Relaxed structures: Ta3W3N4

A uniaxial stress strained Ta3W3N4 along [110]. Positive strain is tensile. The atoms and the rest of the lattice relaxed, so that the only stress is the imposed one.

Ta3W3N4 (P4mm), relaxed in r2SCAN (VASP):
{"group": "P4mm", "cell": {"a": 3.03, "c": 12.733}, "sites": [["N", "1a", 0, 0, 0.1757], ["N", "1a", 0, 0, 0.8255], ["N", "1b", 0.5, 0.5, 0.3204], ["N", "1b", 0.5, 0.5, 0.677], ["Ta", "1a", 0, 0, 0.3541], ["Ta", "1a", 0, 0, 0.6455], ["Ta", "1b", 0.5, 0.5, 0.8531], ["W", "1a", 0, 0, 0.0035], ["W", "1b", 0.5, 0.5, 0.1453], ["W", "1b", 0.5, 0.5, 0.4998]]}

Ta3W3N4 (P4mm), -1% uniaxial strain along [110], relaxed in r2SCAN (VASP):
{"group": "Cmm2", "cell": {"a": 4.242, "b": 4.292, "c": 12.773}, "sites": [["N", "2a", 0, 0, 0.1744], ["N", "2a", 0, 0, 0.8243], ["N", "2b", 0, 0.5, 0.3229], ["N", "2b", 0, 0.5, 0.6797], ["Ta", "2a", 0, 0, 0.3545], ["Ta", "2a", 0, 0, 0.646], ["Ta", "2b", 0, 0.5, 0.1468], ["W", "2a", 0, 0, 0.9964], ["W", "2b", 0, 0.5, 0.5002], ["W", "2b", 0, 0.5, 0.8547]]}

Ta3W3N4 (P4mm), -1% uniaxial strain along [110], relaxed in PBEsol (VASP):
{"group": "Cmm2", "cell": {"a": 4.231, "b": 4.28, "c": 12.628}, "sites": [["N", "2a", 0, 0, 0.1739], ["N", "2a", 0, 0, 0.8249], ["N", "2b", 0, 0.5, 0.3242], ["N", "2b", 0, 0.5, 0.6785], ["Ta", "2a", 0, 0, 0.3526], ["Ta", "2a", 0, 0, 0.6474], ["Ta", "2b", 0, 0.5, 0.1484], ["W", "2a", 0, 0, 0.9967], ["W", "2b", 0, 0.5, 0.5002], ["W", "2b", 0, 0.5, 0.8532]]}

Ta3W3N4 (P4mm), -0.5% uniaxial strain along [110], relaxed in r2SCAN (VASP):
{"group": "Cmm2", "cell": {"a": 4.264, "b": 4.289, "c": 12.753}, "sites": [["N", "2a", 0, 0, 0.1744], ["N", "2a", 0, 0, 0.8243], ["N", "2b", 0, 0.5, 0.323], ["N", "2b", 0, 0.5, 0.6796], ["Ta", "2a", 0, 0, 0.3545], ["Ta", "2a", 0, 0, 0.6459], ["Ta", "2b", 0, 0.5, 0.1469], ["W", "2a", 0, 0, 0.9964], ["W", "2b", 0, 0.5, 0.5002], ["W", "2b", 0, 0.5, 0.8547]]}

Ta3W3N4 (P4mm), -0.5% uniaxial strain along [110], relaxed in PBEsol (VASP):
{"group": "Cmm2", "cell": {"a": 4.253, "b": 4.277, "c": 12.608}, "sites": [["N", "2a", 0, 0, 0.1739], ["N", "2a", 0, 0, 0.825], ["N", "2b", 0, 0.5, 0.3243], ["N", "2b", 0, 0.5, 0.6784], ["Ta", "2a", 0, 0, 0.3525], ["Ta", "2a", 0, 0, 0.6475], ["Ta", "2b", 0, 0.5, 0.1485], ["W", "2a", 0, 0, 0.9967], ["W", "2b", 0, 0.5, 0.5002], ["W", "2b", 0, 0.5, 0.8531]]}

Ta3W3N4 (P4mm), +0.5% uniaxial strain along [110], relaxed in r2SCAN (VASP):
{"group": "Cmm2", "cell": {"a": 4.282, "b": 4.306, "c": 12.713}, "sites": [["N", "2a", 0, 0, 0.1758], ["N", "2a", 0, 0, 0.8255], ["N", "2b", 0, 0.5, 0.3205], ["N", "2b", 0, 0.5, 0.677], ["Ta", "2a", 0, 0, 0.3542], ["Ta", "2a", 0, 0, 0.6455], ["Ta", "2b", 0, 0.5, 0.853], ["W", "2a", 0, 0, 0.0035], ["W", "2b", 0, 0.5, 0.1453], ["W", "2b", 0, 0.5, 0.4998]]}

Ta3W3N4 (P4mm), +0.5% uniaxial strain along [110], relaxed in PBEsol (VASP):
{"group": "Cmm2", "cell": {"a": 4.271, "b": 4.296, "c": 12.57}, "sites": [["N", "2a", 0, 0, 0.1751], ["N", "2a", 0, 0, 0.8261], ["N", "2b", 0, 0.5, 0.3217], ["N", "2b", 0, 0.5, 0.6756], ["Ta", "2a", 0, 0, 0.3525], ["Ta", "2a", 0, 0, 0.6476], ["Ta", "2b", 0, 0.5, 0.8514], ["W", "2a", 0, 0, 0.0033], ["W", "2b", 0, 0.5, 0.1469], ["W", "2b", 0, 0.5, 0.4998]]}

Ta3W3N4 (P4mm), +1% uniaxial strain along [110], relaxed in r2SCAN (VASP):
{"group": "Cmm2", "cell": {"a": 4.278, "b": 4.328, "c": 12.693}, "sites": [["N", "2a", 0, 0, 0.1758], ["N", "2a", 0, 0, 0.8255], ["N", "2b", 0, 0.5, 0.3205], ["N", "2b", 0, 0.5, 0.677], ["Ta", "2a", 0, 0, 0.3542], ["Ta", "2a", 0, 0, 0.6455], ["Ta", "2b", 0, 0.5, 0.853], ["W", "2a", 0, 0, 0.0035], ["W", "2b", 0, 0.5, 0.1453], ["W", "2b", 0, 0.5, 0.4998]]}

Ta3W3N4 (P4mm), +1% uniaxial strain along [110], relaxed in PBEsol (VASP):
{"group": "Cmm2", "cell": {"a": 4.269, "b": 4.317, "c": 12.551}, "sites": [["N", "2a", 0, 0, 0.1752], ["N", "2a", 0, 0, 0.8261], ["N", "2b", 0, 0.5, 0.3218], ["N", "2b", 0, 0.5, 0.6756], ["Ta", "2a", 0, 0, 0.3525], ["Ta", "2a", 0, 0, 0.6476], ["Ta", "2b", 0, 0.5, 0.8514], ["W", "2a", 0, 0, 0.0032], ["W", "2b", 0, 0.5, 0.1469], ["W", "2b", 0, 0.5, 0.4998]]}

Ta3W3N4 (P4mm), +1% uniaxial strain along [110], other dimensions held, relaxed in r2SCAN (VASP):
{"group": "Cmm2", "cell": {"a": 4.285, "b": 4.328, "c": 12.733}, "sites": [["N", "2a", 0, 0, 0.1757], ["N", "2a", 0, 0, 0.8256], ["N", "2b", 0, 0.5, 0.3205], ["N", "2b", 0, 0.5, 0.677], ["Ta", "2a", 0, 0, 0.3542], ["Ta", "2a", 0, 0, 0.6454], ["Ta", "2b", 0, 0.5, 0.8531], ["W", "2a", 0, 0, 0.0036], ["W", "2b", 0, 0.5, 0.1453], ["W", "2b", 0, 0.5, 0.4998]]}

Ta3W3N4 (P4mm), +1% uniaxial strain along [110], other dimensions held, relaxed in PBEsol (VASP):
{"group": "Cmm2", "cell": {"a": 4.274, "b": 4.317, "c": 12.589}, "sites": [["N", "2a", 0, 0, 0.1751], ["N", "2a", 0, 0, 0.8262], ["N", "2b", 0, 0.5, 0.3218], ["N", "2b", 0, 0.5, 0.6755], ["Ta", "2a", 0, 0, 0.3525], ["Ta", "2a", 0, 0, 0.6476], ["Ta", "2b", 0, 0.5, 0.8514], ["W", "2a", 0, 0, 0.0033], ["W", "2b", 0, 0.5, 0.1469], ["W", "2b", 0, 0.5, 0.4998]]}
